Relaxed structures: Sn4S5Se3

In Sn4S5Se3, one S atom in 10 (site 5 of 5) was replaced by P, Cl or Sb. All runs used one cell of 24 atoms, in which the atoms and the lattice relaxed.

Sn4S5Se3 (P1), relaxed in PBE+D3(BJ):
24
Lattice="-1.5928 -3.7331 6.2529 1.5924 -3.7332 -6.2531 12.2759 1.8672 -0.1252" pbc="T T T"
S 1.607 -3.733 -6.239
Se 10.357 -1.866 -5.039
S 0.814 -5.6 -3.116
Sn 5.355 -3.733 -3.063
S 0.814 -1.866 -3.116
Sn 11.405 -1.866 -2.549
S 9.729 -3.732 -1.878
S 9.729 0.001 -1.878
Se 6.678 -1.867 -1.626
S 3.417 -3.733 -1.343
S 0.014 -3.733 0.014
Sn 4.563 -5.6 0.061
Sn 4.563 -1.867 0.061
Sn 10.601 -3.732 0.558
Sn 10.602 0.001 0.558
Se 8.764 -1.866 1.214
S 5.71 -3.733 1.474
S 5.71 0 1.475
Se 2.455 -5.6 1.747
Se 2.456 -1.867 1.747
Sn 3.762 -3.733 3.19
Sn 9.812 -1.866 3.704
Se 5.085 -1.867 4.627
S 1.824 -3.733 4.91

P substituting for S (site 5 of 5) in Sn4S5Se3 (P1), 1 in 10, spin-polarized, relaxed in PBE+D3(BJ):
24
Lattice="-1.5855 -3.7508 6.2607 1.589 -3.7532 -6.2612 12.0379 1.8704 -0.1754" pbc="T T T"
S 13.612 -1.879 -6.409
Se 10.078 -1.895 -5.085
S 0.796 -5.626 -3.121
Sn 5.304 -3.753 -3.093
S 0.794 -1.876 -3.122
Sn 11.156 -1.88 -2.595
S 9.476 -3.758 -1.94
S 9.489 -0.004 -1.931
Se 6.643 -1.866 -1.68
S 3.416 -3.756 -1.336
S 12.026 -1.881 -0.15
Sn 4.553 -5.646 0.068
Sn 4.552 -1.865 0.064
Sn 10.337 -3.757 0.508
Sn 10.338 -0.005 0.512
Se 8.493 -1.871 1.176
S 5.659 -3.754 1.474
P 5.736 -0.004 1.471
Se 2.39 -5.617 1.732
Se 2.389 -1.887 1.73
Sn 3.692 -3.753 3.172
Sn 9.57 -1.88 3.667
Se 5.054 -1.889 4.581
S 1.773 -3.755 4.89

Cl substituting for S (site 5 of 5) in Sn4S5Se3 (P1), 1 in 10, relaxed in PBE+D3(BJ):
24
Lattice="-1.5877 -3.7603 6.2788 1.5919 -3.7602 -6.2777 12.2365 1.8734 -0.1304" pbc="T T T"
Se 10.334 -1.881 -5.057
S 0.827 -1.873 -3.136
Sn 5.27 -3.763 -3.008
Sn 11.386 -1.886 -2.563
S 9.71 -3.764 -1.888
S 9.698 -0.011 -1.893
Se 6.675 -5.631 -1.599
Se 6.672 -1.894 -1.599
S 3.291 -3.764 -1.372
Sn 4.491 -5.563 0.001
S 0.021 -3.756 0.016
Sn 4.489 -1.963 0.001
S 0.017 -0.002 0.008
Sn 10.579 -3.767 0.553
Sn 10.565 -0.005 0.552
Se 8.743 -1.892 1.217
S 5.707 -3.762 1.445
Cl 5.798 -0.002 1.489
Se 2.469 -5.651 1.751
Se 2.467 -1.876 1.751
S -0.765 -1.883 3.141
Sn 3.79 -3.763 3.219
Sn 9.788 -1.886 3.714
S 1.83 -3.762 4.975

Sb substituting for S (site 5 of 5) in Sn4S5Se3 (P1), 1 in 10, relaxed in PBE+D3(BJ):
24
Lattice="-1.5931 -3.7505 6.2459 1.5951 -3.7529 -6.2468 12.3001 1.8725 -0.1214" pbc="T T T"
Se 10.35 -1.843 -5.07
Sb 7.808 -3.758 -4.492
S 13.072 -3.751 -3.256
Sn 5.179 -3.756 -3.093
S 0.804 -1.874 -3.08
Sn 11.392 -1.872 -2.559
S 9.735 -3.759 -1.855
S 9.713 0.004 -1.895
Se 6.702 -1.914 -1.685
S 3.402 -3.756 -1.285
S 0.006 -3.712 -0.011
S 0.014 -0.034 -0.005
Sn 4.576 -5.644 0.081
Sn 4.574 -1.865 0.082
Sn 10.58 0 0.539
Sn 10.701 -3.754 0.567
Se 8.759 -1.913 1.182
S 5.737 -3.758 1.475
Se 2.395 -5.57 1.718
Se 2.391 -1.941 1.724
Sn 3.792 -3.753 3.186
Sn 9.807 -1.881 3.691
Se 5.109 -1.842 4.568
S 1.826 -3.75 4.881
